Relaxed structures: HgMg3Te4

A uniaxial stress strained HgMg3Te4 along [001]. Positive strain is tensile. The atoms and the rest of the lattice relaxed, so that the only stress is the imposed one.

HgMg3Te4 (Amm2), relaxed in r2SCAN (our DFT code):
{"group": "Amm2", "cell": {"a": 4.607, "b": 9.182, "c": 12.934}, "sites": [["Hg", "2b", 0.5, 0, 0.2501], ["Mg", "2b", 0.5, 0, 0.7506], ["Mg", "4d", 0, 0.247, 0.0002], ["Te", "2a", 0, 0, 0.3793], ["Te", "2a", 0, 0, 0.874], ["Te", "4e", 0.5, 0.2463, 0.6228]]}

HgMg3Te4 (Amm2), relaxed in r2SCAN+D4 (our DFT code):
{"group": "Amm2", "cell": {"a": 4.59, "b": 9.147, "c": 12.881}, "sites": [["Hg", "2b", 0.5, 0, 0.2502], ["Mg", "2b", 0.5, 0, 0.7506], ["Mg", "4d", 0, 0.2469, 0.0002], ["Te", "2a", 0, 0, 0.3795], ["Te", "2a", 0, 0, 0.8739], ["Te", "4e", 0.5, 0.2462, 0.6227]]}

HgMg3Te4 (Amm2), relaxed in LDA (SIESTA):
{"group": "Amm2", "cell": {"a": 4.574, "b": 9.101, "c": 12.797}, "sites": [["Hg", "2b", 0.5, 0, 0.2503], ["Mg", "2b", 0.5, 0, 0.7505], ["Mg", "4d", 0, 0.2474, 0.0003], ["Te", "2a", 0, 0, 0.3783], ["Te", "2a", 0, 0, 0.8739], ["Te", "4e", 0.5, 0.2472, 0.6232]]}

HgMg3Te4 (Amm2), -2% uniaxial strain along [001], relaxed in r2SCAN (our DFT code):
{"group": "Amm2", "cell": {"a": 4.643, "b": 9.256, "c": 12.676}, "sites": [["Hg", "2b", 0.5, 0, 0.2505], ["Mg", "2b", 0.5, 0, 0.7504], ["Mg", "4d", 0, 0.2468, 0.0002], ["Te", "2a", 0, 0, 0.3798], ["Te", "2a", 0, 0, 0.8738], ["Te", "4e", 0.5, 0.2465, 0.6226]]}

HgMg3Te4 (Amm2), -2% uniaxial strain along [001], relaxed in PBEsol (our DFT code):
{"group": "Amm2", "cell": {"a": 4.621, "b": 9.207, "c": 12.595}, "sites": [["Hg", "2b", 0.5, 0, 0.2512], ["Mg", "2b", 0.5, 0, 0.7498], ["Mg", "4d", 0, 0.2465, 0.0002], ["Te", "2a", 0, 0, 0.3792], ["Te", "2a", 0, 0, 0.8732], ["Te", "4e", 0.5, 0.2481, 0.6231]]}

HgMg3Te4 (Amm2), -2% uniaxial strain along [001], relaxed in LDA (SIESTA):
{"group": "Amm2", "cell": {"a": 4.61, "b": 9.18, "c": 12.542}, "sites": [["Hg", "2b", 0.5, 0, 0.2512], ["Mg", "2b", 0.5, 0, 0.7497], ["Mg", "4d", 0, 0.2466, 0.0003], ["Te", "2a", 0, 0, 0.3795], ["Te", "2a", 0, 0, 0.8732], ["Te", "4e", 0.5, 0.2479, 0.623]]}

HgMg3Te4 (Amm2), -1% uniaxial strain along [001], relaxed in r2SCAN (our DFT code):
{"group": "Amm2", "cell": {"a": 4.625, "b": 9.219, "c": 12.805}, "sites": [["Hg", "2b", 0.5, 0, 0.2503], ["Mg", "2b", 0.5, 0, 0.7505], ["Mg", "4d", 0, 0.2469, 0.0002], ["Te", "2a", 0, 0, 0.3795], ["Te", "2a", 0, 0, 0.8739], ["Te", "4e", 0.5, 0.2464, 0.6227]]}

HgMg3Te4 (Amm2), -1% uniaxial strain along [001], relaxed in PBEsol (our DFT code):
{"group": "Amm2", "cell": {"a": 4.603, "b": 9.169, "c": 12.723}, "sites": [["Hg", "2b", 0.5, 0, 0.2509], ["Mg", "2b", 0.5, 0, 0.75], ["Mg", "4d", 0, 0.2468, 0.0002], ["Te", "2a", 0, 0, 0.3788], ["Te", "2a", 0, 0, 0.8734], ["Te", "4e", 0.5, 0.2479, 0.6232]]}

HgMg3Te4 (Amm2), -1% uniaxial strain along [001], relaxed in LDA (SIESTA):
{"group": "Amm2", "cell": {"a": 4.592, "b": 9.141, "c": 12.67}, "sites": [["Hg", "2b", 0.5, 0, 0.2507], ["Mg", "2b", 0.5, 0, 0.7501], ["Mg", "4d", 0, 0.247, 0.0003], ["Te", "2a", 0, 0, 0.3789], ["Te", "2a", 0, 0, 0.8736], ["Te", "4e", 0.5, 0.2476, 0.6231]]}

HgMg3Te4 (Amm2), +1% uniaxial strain along [001], relaxed in r2SCAN (our DFT code):
{"group": "Amm2", "cell": {"a": 4.589, "b": 9.146, "c": 13.064}, "sites": [["Hg", "2b", 0.5, 0, 0.25], ["Mg", "2b", 0.5, 0, 0.7507], ["Mg", "4d", 0, 0.2471, 0.0002], ["Te", "2a", 0, 0, 0.3791], ["Te", "2a", 0, 0, 0.8741], ["Te", "4e", 0.5, 0.2462, 0.6229]]}

HgMg3Te4 (Amm2), +1% uniaxial strain along [001], relaxed in PBEsol (our DFT code):
{"group": "Amm2", "cell": {"a": 4.567, "b": 9.095, "c": 12.98}, "sites": [["Hg", "2b", 0.5, 0, 0.2504], ["Mg", "2b", 0.5, 0, 0.7505], ["Mg", "4d", 0, 0.2472, 0.0002], ["Te", "2a", 0, 0, 0.378], ["Te", "2a", 0, 0, 0.8739], ["Te", "4e", 0.5, 0.2474, 0.6234]]}

HgMg3Te4 (Amm2), +1% uniaxial strain along [001], relaxed in LDA (SIESTA):
{"group": "Amm2", "cell": {"a": 4.556, "b": 9.064, "c": 12.926}, "sites": [["Hg", "2b", 0.5, 0, 0.25], ["Mg", "2b", 0.5, 0, 0.7509], ["Mg", "4d", 0, 0.2478, 0.0003], ["Te", "2a", 0, 0, 0.3779], ["Te", "2a", 0, 0, 0.8742], ["Te", "4e", 0.5, 0.2469, 0.6232]]}

HgMg3Te4 (Amm2), +2% uniaxial strain along [001], relaxed in r2SCAN (our DFT code):
{"group": "Amm2", "cell": {"a": 4.571, "b": 9.11, "c": 13.193}, "sites": [["Hg", "2b", 0.5, 0, 0.2499], ["Mg", "2b", 0.5, 0, 0.7508], ["Mg", "4d", 0, 0.2472, 0.0002], ["Te", "2a", 0, 0, 0.3789], ["Te", "2a", 0, 0, 0.8742], ["Te", "4e", 0.5, 0.2461, 0.623]]}

HgMg3Te4 (Amm2), +2% uniaxial strain along [001], relaxed in PBEsol (our DFT code):
{"group": "Amm2", "cell": {"a": 4.549, "b": 9.058, "c": 13.109}, "sites": [["Hg", "2b", 0.5, 0, 0.2502], ["Mg", "2b", 0.5, 0, 0.7507], ["Mg", "4d", 0, 0.2474, 0.0002], ["Te", "2a", 0, 0, 0.3777], ["Te", "2a", 0, 0, 0.8741], ["Te", "4e", 0.5, 0.2472, 0.6235]]}

HgMg3Te4 (Amm2), +2% uniaxial strain along [001], relaxed in r2SCAN+D4 (our DFT code):
{"group": "Amm2", "cell": {"a": 4.554, "b": 9.074, "c": 13.139}, "sites": [["Hg", "2b", 0.5, 0, 0.2499], ["Mg", "2b", 0.5, 0, 0.7508], ["Mg", "4d", 0, 0.2471, 0.0002], ["Te", "2a", 0, 0, 0.379], ["Te", "2a", 0, 0, 0.8741], ["Te", "4e", 0.5, 0.246, 0.6229]]}

HgMg3Te4 (Amm2), +2% uniaxial strain along [001], relaxed in LDA (SIESTA):
{"group": "Amm2", "cell": {"a": 4.539, "b": 9.026, "c": 13.053}, "sites": [["Hg", "2b", 0.5, 0, 0.2497], ["Mg", "2b", 0.5, 0, 0.7511], ["Mg", "4d", 0, 0.248, 0.0003], ["Te", "2a", 0, 0, 0.3775], ["Te", "2a", 0, 0, 0.8744], ["Te", "4e", 0.5, 0.2466, 0.6233]]}

HgMg3Te4 (Amm2), +2% uniaxial strain along [001], other dimensions held, relaxed in r2SCAN (our DFT code):
{"group": "Amm2", "cell": {"a": 4.607, "b": 9.183, "c": 13.193}, "sites": [["Hg", "2b", 0.5, 0, 0.2499], ["Mg", "2b", 0.5, 0, 0.7507], ["Mg", "4d", 0, 0.2473, 0.0002], ["Te", "2a", 0, 0, 0.3788], ["Te", "2a", 0, 0, 0.8742], ["Te", "4e", 0.5, 0.2463, 0.623]]}

HgMg3Te4 (Amm2), +2% uniaxial strain along [001], other dimensions held, relaxed in PBEsol (our DFT code):
{"group": "Amm2", "cell": {"a": 4.585, "b": 9.132, "c": 13.109}, "sites": [["Hg", "2b", 0.5, 0, 0.2502], ["Mg", "2b", 0.5, 0, 0.7506], ["Mg", "4d", 0, 0.2475, 0.0002], ["Te", "2a", 0, 0, 0.3776], ["Te", "2a", 0, 0, 0.8741], ["Te", "4e", 0.5, 0.2474, 0.6235]]}

HgMg3Te4 (Amm2), +2% uniaxial strain along [001], other dimensions held, relaxed in LDA (SIESTA):
{"group": "Amm2", "cell": {"a": 4.574, "b": 9.101, "c": 13.053}, "sites": [["Hg", "2b", 0.5, 0, 0.25], ["Mg", "2b", 0.5, 0, 0.7508], ["Mg", "4d", 0, 0.248, 0.0003], ["Te", "2a", 0, 0, 0.3774], ["Te", "2a", 0, 0, 0.8743], ["Te", "4e", 0.5, 0.2471, 0.6234]]}
